Relaxed structures: Cd3ZnS3Te

In Cd3ZnS3Te at 4 GPa, every Zn atom was replaced by Mg or Hg. Each began in the structure of Cd3ZnS3Te, and the atoms and the lattice relaxed at 4 GPa within its symmetry.

Cd3ZnS3Te (P3m1), at 4 GPa, relaxed in r2SCAN (VASP):
{"group": "P3m1", "cell": {"a": 4.078, "c": 13.635}, "sites": [["Cd", "1b", "1/3", "2/3", 0.4828], ["Cd", "1c", "2/3", "1/3", 0.2371], ["Cd", "1c", "2/3", "1/3", 0.7826], ["S", "1b", "1/3", "2/3", 0.1756], ["S", "1c", "2/3", "1/3", 0.42], ["S", "1c", "2/3", "1/3", 0.9643], ["Te", "1b", "1/3", "2/3", 0.6843], ["Zn", "1b", "1/3", "2/3", 0.0072]]}

Cd3ZnS3Te (P3m1), at 4 GPa, relaxed in PBEsol (GPAW):
{"group": "P3m1", "cell": {"a": 4.032, "c": 13.514}, "sites": [["Cd", "1b", "1/3", "2/3", 0.4828], ["Cd", "1c", "2/3", "1/3", 0.2376], ["Cd", "1c", "2/3", "1/3", 0.7828], ["S", "1b", "1/3", "2/3", 0.176], ["S", "1c", "2/3", "1/3", 0.4204], ["S", "1c", "2/3", "1/3", 0.9639], ["Te", "1b", "1/3", "2/3", 0.684], ["Zn", "1b", "1/3", "2/3", 0.0066]]}

Cd3ZnS3Te (P3m1), at 4 GPa, relaxed in MS2 (GPAW):
{"group": "P3m1", "cell": {"a": 4.059, "c": 13.588}, "sites": [["Cd", "1b", "1/3", "2/3", 0.4847], ["Cd", "1c", "2/3", "1/3", 0.2377], ["Cd", "1c", "2/3", "1/3", 0.7813], ["S", "1b", "1/3", "2/3", 0.1755], ["S", "1c", "2/3", "1/3", 0.4208], ["S", "1c", "2/3", "1/3", 0.9632], ["Te", "1b", "1/3", "2/3", 0.6847], ["Zn", "1b", "1/3", "2/3", 0.0062]]}

Cd3MgS3Te (P3m1), at 4 GPa, relaxed in r2SCAN (VASP):
{"group": "P3m1", "cell": {"a": 4.151, "c": 13.539}, "sites": [["Cd", "1b", "1/3", "2/3", 0.4802], ["Cd", "1c", "2/3", "1/3", 0.2383], ["Cd", "1c", "2/3", "1/3", 0.7783], ["Mg", "1b", "1/3", "2/3", 0.0047], ["S", "1b", "1/3", "2/3", 0.1821], ["S", "1c", "2/3", "1/3", 0.4237], ["S", "1c", "2/3", "1/3", 0.962], ["Te", "1b", "1/3", "2/3", 0.6847]]}

Cd3MgS3Te (P3m1), at 4 GPa, relaxed in PBEsol (GPAW):
{"group": "P3m1", "cell": {"a": 4.119, "c": 13.368}, "sites": [["Cd", "1b", "1/3", "2/3", 0.4798], ["Cd", "1c", "2/3", "1/3", 0.2385], ["Cd", "1c", "2/3", "1/3", 0.7775], ["Mg", "1b", "1/3", "2/3", 0.004], ["S", "1b", "1/3", "2/3", 0.1838], ["S", "1c", "2/3", "1/3", 0.4246], ["S", "1c", "2/3", "1/3", 0.9613], ["Te", "1b", "1/3", "2/3", 0.6845]]}

Cd3HgS3Te (P3m1), at 4 GPa, relaxed in r2SCAN (VASP):
{"group": "P3m1", "cell": {"a": 4.196, "c": 13.728}, "sites": [["Cd", "1b", "1/3", "2/3", 0.4794], ["Cd", "1c", "2/3", "1/3", 0.2436], ["Cd", "1c", "2/3", "1/3", 0.7711], ["Hg", "1b", "1/3", "2/3", 0.0072], ["S", "1b", "1/3", "2/3", 0.1921], ["S", "1c", "2/3", "1/3", 0.4268], ["S", "1c", "2/3", "1/3", 0.9522], ["Te", "1b", "1/3", "2/3", 0.6816]]}

Cd3HgS3Te (P3m1), at 4 GPa, relaxed in PBEsol (GPAW):
{"group": "P3m1", "cell": {"a": 4.148, "c": 13.606}, "sites": [["Cd", "1b", "1/3", "2/3", 0.4798], ["Cd", "1c", "2/3", "1/3", 0.2444], ["Cd", "1c", "2/3", "1/3", 0.7706], ["Hg", "1b", "1/3", "2/3", 0.0074], ["S", "1b", "1/3", "2/3", 0.1926], ["S", "1c", "2/3", "1/3", 0.4272], ["S", "1c", "2/3", "1/3", 0.9509], ["Te", "1b", "1/3", "2/3", 0.6811]]}

Cd3HgS3Te (P3m1), at 4 GPa, relaxed in MS2 (GPAW):
{"group": "P3m1", "cell": {"a": 4.181, "c": 13.66}, "sites": [["Cd", "1b", "1/3", "2/3", 0.481], ["Cd", "1c", "2/3", "1/3", 0.2442], ["Cd", "1c", "2/3", "1/3", 0.7691], ["Hg", "1b", "1/3", "2/3", 0.0068], ["S", "1b", "1/3", "2/3", 0.1926], ["S", "1c", "2/3", "1/3", 0.4278], ["S", "1c", "2/3", "1/3", 0.9506], ["Te", "1b", "1/3", "2/3", 0.6819]]}
